Monoclinic ScBi2FeO6 from first principles

This crystal was modelled from TiBi2FeO6 (C2/m; itself made from BiFeO3 by substitution) by replacing Ti by Ru, then replacing Ru by Sc.

VASP relaxed the cell in PBEsol, with PBE PAW potentials (O, Sc_sv, Fe, Bi_d), a 520 eV cutoff, Gaussian smearing of 0.1 eV. That geometry also served for r2SCAN (VASP). A copy was also relaxed with the machine-learned potential PET-OMat-S.

Computing times, on virtual CPUs of a shared server
Method | k-points | One run
PBEsol (VASP) | 9×9×4 | 3.7 min on 8 CPUs
r2SCAN (VASP) | 9×9×4 | 22 min on 8 CPUs
PET-OMat-S | n/a | under 1 s on 1 CPU
One run is the wall time to compute the 10-atom cell from scratch, at fixed geometry with those k-points, plus any analysis of its bands, orbitals and charges, which differs between methods.

A machine-learned potential finds that this structure, once disturbed, distorts and gains at least 151 meV per atom. The density of states is a broadened average over interpolated bands, and can be 20% or more from the value at the Fermi level itself. PBEsol often misses the gap of magnetic compounds like this one. The spins were started parallel, and another order may lie lower.

Monoclinic, C2/m (No. 12), with a = 5.957 Å, b = 5.502 Å, c = 7.735 Å, β = 91.1°
O 4f (1/4, 1/4, 1/2), 4i (0.526, 0, 0.237), 4e (1/4, 1/4, 0)
Sc 2d (0, 1/2, 1/2)
Fe 2b (0, 1/2, 0)
Bi 4i (0.105, 0, 0.759)

Formation energy (eV/atom): PBEsol gives −1.712
Spin moment per atom (μB): PBEsol gives 0.28, r2SCAN gives 0.49
Volume per atom (Å³): PBEsol gives 12.67, PET-OMat-S gives 13.68
Bulk modulus (GPa): PET-OMat-S gives 108
Density of states at E_F (states/eV per atom): PBEsol gives 0.45, r2SCAN gives 0.09

It has no band gap in PBEsol, and the states at the Fermi level are mainly Fe d.

A sample of this composition has been made, with a cell that fits Ima2 (Khalyavin et al., 2014).

At 0 K, PET-OMat-S finds it unstable, with imaginary vibration at the zone centre (down to 244i cm⁻¹).